Relaxed structures: Hf2Cu2SnSiAs2

In Hf2Cu2SnSiAs2, a fraction x of the As atoms was replaced by P. Every composition used one cell of 16 atoms with 4 of these sites, and the atoms and the lattice relaxed.

Hf4Cu4Sn2Si2As3P (Fmm2), relaxed in PBEsol (VASP):
{"group": "Fmm2", "cell": {"a": 7.439, "b": 7.439, "c": 18.871}, "sites": [["As", "4a", 0, 0, 0.8377], ["As", "8b", 0.25, 0.25, 0.1623], ["Cu", "8c", 0, 0.2453, 0.252], ["Cu", "8d", 0.2453, 0, 0.252], ["Hf", "4a", 0, 0, 0.1174], ["Hf", "4a", 0, 0, 0.6176], ["Hf", "8b", 0.25, 0.25, 0.3808], ["P", "4a", 0, 0, 0.3361], ["Si", "8c", 0, 0.2498, 0.9993], ["Sn", "8d", 0.2495, 0, 0.4992]]}

Hf2Cu2SnSiAsP (I212121), relaxed in PBEsol (VASP):
{"group": "I2_12_12_1", "cell": {"a": 5.231, "b": 5.237, "c": 18.788}, "sites": [["As", "4c", 0, 0.25, 0.5872], ["Cu", "4b", 0.25, 0.0087, 0], ["Cu", "4b", 0.25, 0.4914, 0], ["Hf", "4c", 0, 0.25, 0.3693], ["Hf", "4c", 0, 0.25, 0.869], ["P", "4c", 0, 0.25, 0.0856], ["Si", "4a", 0.2496, 0.5, 0.75], ["Sn", "4a", 0.2489, 0, 0.25]]}

Hf4Cu4Sn2Si2AsP3 (Fmm2), relaxed in PBEsol (VASP):
{"group": "Fmm2", "cell": {"a": 7.36, "b": 7.36, "c": 18.734}, "sites": [["As", "4a", 0, 0, 0.1632], ["Cu", "8c", 0, 0.246, 0.7519], ["Cu", "8d", 0.2461, 0, 0.7518], ["Hf", "4a", 0, 0, 0.3793], ["Hf", "4a", 0, 0, 0.8796], ["Hf", "8b", 0.25, 0.25, 0.1191], ["P", "4a", 0, 0, 0.6649], ["P", "8b", 0.25, 0.25, 0.3352], ["Si", "8d", 0.2498, 0, 0.9994], ["Sn", "8c", 0, 0.2495, 0.4992]]}

Hf2Cu2SnSiP2 (P-4m2), relaxed in PBEsol (VASP):
{"group": "P-4m2", "cell": {"a": 3.66, "c": 9.333}, "sites": [["Cu", "1a", 0, 0, 0], ["Cu", "1b", 0.5, 0.5, 0], ["Hf", "2g", 0, 0.5, 0.7412], ["P", "2g", 0, 0.5, 0.1696], ["Si", "1d", 0, 0, 0.5], ["Sn", "1c", 0.5, 0.5, 0.5]]}
